Relaxed structures: SnTiO3

Films of SnTiO3 with (010) faces were cut to different thicknesses. Each has the bulk's composition, and bare surfaces. Indices refer to the conventional cell of the ordered crystal (P21/m). The in-plane lattice was held at the bulk's, and all atoms relaxed.

SnTiO3 (P21/m), relaxed in HSE06:
{"group": "P2_1/m", "cell": {"a": 6.44, "b": 3.663, "c": 6.83, "beta": 111.5}, "sites": [["O", "2e", 0.0472, 0.75, 0.9036], ["O", "2e", 0.1899, 0.25, 0.6875], ["O", "2e", 0.2885, 0.75, 0.3877], ["Sn", "2e", 0.3957, 0.75, 0.7154], ["Ti", "2e", 0.0205, 0.75, 0.1897]]}

The (010) surface of SnTiO3 (P21/m), 3.7 Å film, relaxed in HSE06:
10
Lattice="6.7969 -0.0913 0 -2.2308 6.0215 0 0 0 14.8724" pbc="T T F"
O 0.356 0.147 6.264
Sn 0.816 3.301 6.623
O 2.795 4.033 6.819
O 4.377 1.129 6.963
Ti 3.287 5.801 7.051
Ti 1.279 0.129 7.821
O 0.189 4.801 7.909
O 1.771 1.897 8.054
Sn 3.75 2.629 8.25
O 4.21 5.783 8.608

The (010) surface of SnTiO3 (P21/m), 3.7 Å film, relaxed in PBEsol:
10
Lattice="6.6871 -0.0012 0 -2.1195 5.7542 0 0 0 14.8724" pbc="T T F"
O 0.464 0.162 6.29
Sn 0.792 3.162 6.656
O 2.816 3.854 6.686
O 4.269 1.16 6.794
Ti 3.326 5.604 6.938
Ti 1.242 0.149 7.934
O 0.299 4.593 8.079
O 1.752 1.899 8.187
Sn 3.776 2.591 8.217
O 4.103 5.591 8.582

The (010) surface of SnTiO3 (P21/m), 3.7 Å film, relaxed in r2SCAN:
10
Lattice="6.7658 -0.0623 0 -2.197 5.8604 0 0 0 14.8724" pbc="T T F"
O 0.417 0.14 6.272
Sn 0.808 3.213 6.627
O 2.813 3.908 6.76
O 4.323 1.14 6.872
Ti 3.303 5.674 6.991
Ti 1.266 0.124 7.881
O 0.246 4.658 8
O 1.756 1.89 8.113
Sn 3.761 2.585 8.245
O 4.152 5.658 8.6

The (010) surface of SnTiO3 (P21/m), 3.7 Å film, relaxed in r2SCAN+rVV10:
10
Lattice="6.7036 -0.0683 0 -2.1834 5.7484 0 0 0 14.8724" pbc="T T F"
O 0.464 0.136 6.287
Sn 0.767 3.146 6.653
O 2.784 3.804 6.706
O 4.256 1.113 6.801
Ti 3.27 5.56 6.944
Ti 1.25 0.12 7.929
O 0.265 4.567 8.071
O 1.736 1.876 8.167
Sn 3.754 2.534 8.219
O 4.057 5.544 8.585

The (010) surface of SnTiO3 (P21/m), 5.6 Å film, relaxed in HSE06:
15
Lattice="6.7969 -0.0913 0 -2.2308 6.0215 0 0 0 16.7449" pbc="T T F"
O 2.577 4.19 6.143
O 0.586 0.321 6.576
Sn 0.79 3.357 6.649
Ti 3.363 5.73 6.64
O 4.435 0.988 6.853
Ti 1.153 0.141 8.372
O 1.717 2.093 8.372
Sn 4.024 2.369 8.372
O 0.157 4.804 8.372
O 3.835 5.302 8.372
O 4.435 0.988 9.892
Sn 0.79 3.357 10.096
Ti 3.363 5.73 10.105
O 0.586 0.321 10.169
O 2.577 4.19 10.602

The (010) surface of SnTiO3 (P21/m), 5.6 Å film, relaxed in PBEsol:
15
Lattice="6.6871 -0.0012 0 -2.1195 5.7542 0 0 0 16.7449" pbc="T T F"
O 2.701 3.93 6.152
O 0.578 0.427 6.564
Sn 0.815 3.21 6.614
Ti 3.381 5.533 6.615
O 4.248 0.97 6.808
Ti 1.136 0.201 8.372
O 1.733 2.102 8.372
Sn 3.998 2.384 8.372
O 0.231 4.599 8.372
O 3.848 5.15 8.372
O 4.248 0.97 9.937
Sn 0.815 3.21 10.131
Ti 3.381 5.533 10.13
O 0.578 0.427 10.181
O 2.701 3.93 10.593

The (010) surface of SnTiO3 (P21/m), 5.6 Å film, relaxed in r2SCAN:
15
Lattice="6.7658 -0.0623 0 -2.197 5.8604 0 0 0 16.7449" pbc="T T F"
O 2.639 4.014 6.157
O 0.598 0.354 6.562
Sn 0.789 3.273 6.633
Ti 3.371 5.597 6.618
O 4.339 0.963 6.827
Ti 1.156 0.165 8.372
O 1.719 2.095 8.372
Sn 4.015 2.354 8.372
O 0.211 4.673 8.372
O 3.832 5.216 8.372
O 4.339 0.963 9.918
Sn 0.789 3.273 10.112
Ti 3.371 5.597 10.127
O 0.598 0.354 10.183
O 2.639 4.014 10.588

The (010) surface of SnTiO3 (P21/m), 5.6 Å film, relaxed in r2SCAN+rVV10:
15
Lattice="6.7036 -0.0683 0 -2.1834 5.7484 0 0 0 16.7449" pbc="T T F"
O 2.647 3.883 6.155
O 0.6 0.384 6.559
Sn 0.768 3.198 6.62
Ti 3.33 5.484 6.608
O 4.247 0.922 6.81
Ti 1.153 0.176 8.372
O 1.715 2.085 8.372
Sn 3.992 2.317 8.372
O 0.218 4.584 8.372
O 3.781 5.127 8.372
O 4.247 0.922 9.935
Sn 0.768 3.198 10.125
Ti 3.33 5.484 10.137
O 0.6 0.384 10.186
O 2.647 3.883 10.59

The (010) surface of SnTiO3 (P21/m), 7.5 Å film, relaxed in HSE06:
20
Lattice="6.7969 -0.0913 0 -2.2308 6.0215 0 0 0 18.6173" pbc="T T F"
O 0.193 0.011 6.357
O 4.174 1.02 6.448
O 2.501 3.971 6.476
Sn 0.506 3.302 6.556
Ti 3.045 5.715 6.817
Sn 3.638 2.53 7.737
O 1.623 1.844 7.859
O 0.04 4.88 7.881
Ti 1.028 0.099 8.043
O 3.616 5.795 8.559
O 0.95 0.135 10.058
Ti 3.538 5.831 10.574
O 4.526 1.05 10.736
O 2.943 4.087 10.759
Sn 0.928 3.4 10.881
Ti 1.521 0.215 11.8
O 2.065 1.959 12.141
Sn 4.06 2.628 12.061
O 0.392 4.91 12.169
O 4.373 5.919 12.26

The (010) surface of SnTiO3 (P21/m), 7.5 Å film, relaxed in PBEsol:
20
Lattice="6.6871 -0.0012 0 -2.1195 5.7542 0 0 0 18.6173" pbc="T T F"
O 0.405 0.059 6.372
O 4.204 1.1 6.369
O 2.667 3.819 6.409
Sn 0.653 3.17 6.575
Ti 3.215 5.553 6.734
Sn 3.782 2.514 7.824
O 1.733 1.864 8.008
O 0.284 4.668 8.018
Ti 1.116 0.126 8.117
O 3.667 5.65 8.508
O 0.9 0.104 10.11
Ti 3.451 5.627 10.5
O 4.283 1.085 10.599
O 2.834 3.889 10.609
Sn 0.785 3.239 10.793
Ti 1.352 0.2 11.883
Sn 3.915 2.583 12.042
O 1.9 1.934 12.209
O 0.364 4.653 12.249
O 4.163 5.694 12.246

The (010) surface of SnTiO3 (P21/m), 7.5 Å film, relaxed in r2SCAN:
20
Lattice="6.7658 -0.0623 0 -2.197 5.8604 0 0 0 18.6173" pbc="T T F"
O 0.315 0.021 6.365
O 4.207 1.07 6.38
O 2.604 3.87 6.439
Sn 0.598 3.223 6.553
Ti 3.134 5.618 6.771
Sn 3.731 2.514 7.769
O 1.697 1.85 7.933
O 0.202 4.767 7.928
Ti 1.097 0.105 8.082
O 3.63 5.734 8.535
O 0.939 0.064 10.083
Ti 3.471 5.693 10.536
O 4.366 1.031 10.689
O 2.872 3.948 10.684
Sn 0.838 3.284 10.849
Ti 1.435 0.18 11.846
Sn 3.971 2.575 12.064
O 1.965 1.928 12.179
O 0.362 4.728 12.237
O 4.254 5.777 12.253

The (010) surface of SnTiO3 (P21/m), 7.5 Å film, relaxed in r2SCAN+rVV10:
20
Lattice="6.7036 -0.0683 0 -2.1834 5.7484 0 0 0 18.6173" pbc="T T F"
O 0.419 0.021 6.389
O 4.212 1.085 6.357
O 2.64 3.79 6.434
Sn 0.637 3.16 6.597
Ti 3.166 5.534 6.743
Sn 3.78 2.487 7.804
O 1.745 1.844 8.015
O 0.303 4.684 8.001
Ti 1.15 0.103 8.126
O 3.605 5.681 8.514
O 0.916 -0.001 10.103
Ti 3.37 5.577 10.491
O 4.218 0.996 10.616
O 2.775 3.836 10.602
Sn 0.74 3.193 10.813
Ti 1.354 0.147 11.874
Sn 3.883 2.52 12.02
O 1.881 1.89 12.184
O 4.102 5.659 12.228
O 0.308 4.595 12.26
